Crystal record: TaNiAs (Pnma)

The starting structure is Materials Project mp-1102844.

VASP relaxed the atoms and the lattice in PBE, with PBE PAW potentials (Ni_pv, As, Ta_pv), a 520 eV cutoff, Gaussian smearing of 0.1 eV and 4×7×4 k-points along the computed cell's own vectors. The spins are collinear and spin–orbit coupling is left out, so no moment has an orbital part. An atom's moment is the part within a sphere round it, so the atoms' moments needn't add up to the cell's.

Computing times, on virtual CPUs of a shared server
Method | k-points | Work | Runs | Total CPU time
PBE (VASP) | 4×7×4 | 1 cell of 12 atoms, relaxed | 8 | 3.9 h
A total includes any relaxation, mostly from another method's geometry, and further runs for band edges, spin states, other properties or references, whose cells and meshes can differ.

The PBE formation energy is against the pure elements, each relaxed by the same method, and has no fitted corrections. In a test on known compounds, such values lay typically 0.05 eV per atom from measured enthalpies, and over 0.18 in one case of ten. It doesn't show whether the crystal is stable against other compounds.

The crystal is orthorhombic (Pnma). Its 12-atom cell in extended XYZ format, in Å:
12
Lattice="6.3313 0 0 0 3.696 0 0 0 7.347" pbc="T T T"
Ni 1.039 0.924 0.568
Ni 4.205 0.924 3.106
Ni 5.292 2.772 6.779
Ni 2.127 2.772 4.241
As 1.847 0.924 2.795
As 5.013 0.924 0.878
As 4.484 2.772 4.552
As 1.319 2.772 6.469
Ta 0.102 0.924 4.862
Ta 3.267 0.924 6.159
Ta 6.23 2.772 2.485
Ta 3.064 2.772 1.188

Spin moments in μB, in the same order of atoms:
PBE: 0.00 0.00 0.00 0.00 0.00 0.00 0.00 0.00 0.00 0.00 0.00 0.00

Property | Method and value
Net spin moment of the 12-atom cell | PBE gives 0.00 μB
Formation energy | PBE gives −0.403 eV/atom
Volume | PBE gives 14.33 Å³ per atom

In PBE the state given has no atom with a moment of 0.1 μB or more, and no gap or one of under 0.1 eV. Its spins started with sizes of 1.5 μB on Ni. The crystal was first relaxed from a start with parallel spins, and two other patterns of signs were then tried at that geometry. Both ended with much the same moments as the first. An order that wasn't tried may lie lower. The relaxation kept the symmetry of the atoms and their starting spins. Any distortions of under 0.02 Å were then averaged out.